Hexagonal NbWTe4 from first principles

The starting structure is that of WTe2 (P6_3/mmc), with half of the W replaced by Nb in one ordered arrangement.

We optimised the atoms and lattice with plane-wave rev-vdW-DF2 in Quantum ESPRESSO, keeping the symmetry.

Computing times, on virtual CPUs of a shared server
Method | k-points | One run
rev-vdW-DF2 (Quantum ESPRESSO) | 12×12×3 | 2 min on 8 CPUs
r2SCAN (GPAW) | 12×12×3 | not given
One run is the wall time to compute the 6-atom cell from scratch, at fixed geometry with those k-points, plus any analysis of its bands, orbitals and charges, which differs between methods.

The density of states is a broadened average over interpolated bands, and can be 20% or more from the value at the Fermi level itself.

The crystal is hexagonal, P-6m2 (No. 187), with a = 3.614 Å, c = 13.925 Å. Its sites are Nb 1e (2/3, 1/3, 0); Te 2i (2/3, 1/3, 0.3709), 2g (0, 0, 0.1339); W 1b (0, 0, 1/2).

Property | rev-vdW-DF2
Formation energy (eV/atom) | −0.214
Volume per atom (Å³) | 26.25
Density of states at E_F (states/eV per atom) | 0.57

It has no band gap in rev-vdW-DF2, and the states at the Fermi level are mainly Nb d and Te p.